Orthorhombic AgCuAs2S2 from first principles

The starting structure is that of CuAsS (Pnma), with half of the Cu replaced by Ag in one ordered arrangement.

PBE: plane-wave DFT, gave the structure
PET-OMAD-S: machine-learned potential, relaxed for itself

Computing times, on virtual CPUs of a shared Intel Xeon (Granite Rapids) server
Method | k-points | One run
PBE | 8×3×5 | 2 min on 2 CPUs
r2SCAN | 8×3×5 | 1.7 min on 1 CPU
PET-OMAD-S | n/a | under 1 s on 1 CPU
One run is the wall time to compute the 12-atom cell from scratch, at fixed geometry with those k-points, plus any analysis of its bands, orbitals and charges, which differs between methods.

The density of states is a broadened average over interpolated bands, and can be 20% or more from the value at the Fermi level itself. The formation energy's elemental references include the S8 molecule.

Orthorhombic, Pmn21 (No. 31), with a = 3.886 Å, b = 11.878 Å, c = 5.692 Å
S 2a (0, 0.0745, 0.330), 2a (0, 0.6008, 0.208)
Cu 2a (0, 0.9294, 0.055)
As 2a (0, 0.2446, 0.137), 2a (0, 0.7782, 0.347)
Ag 2a (0, 0.4145, 0.422)

Property | Method and value
Formation energy (eV/atom) | PBE gives −0.124, PET-OMAD-S gives −0.111
Volume per atom (Å³) | PBE gives 21.90, PET-OMAD-S gives 20.72
Bulk modulus (GPa) | PET-OMAD-S gives 65
Density of states within 0.4 eV of E_F (states/eV per atom) | PBE gives 0.09

It has no band gap in PBE.

At 0 K, PET-OMAD-S finds no imaginary vibration in a supercell of 48 atoms.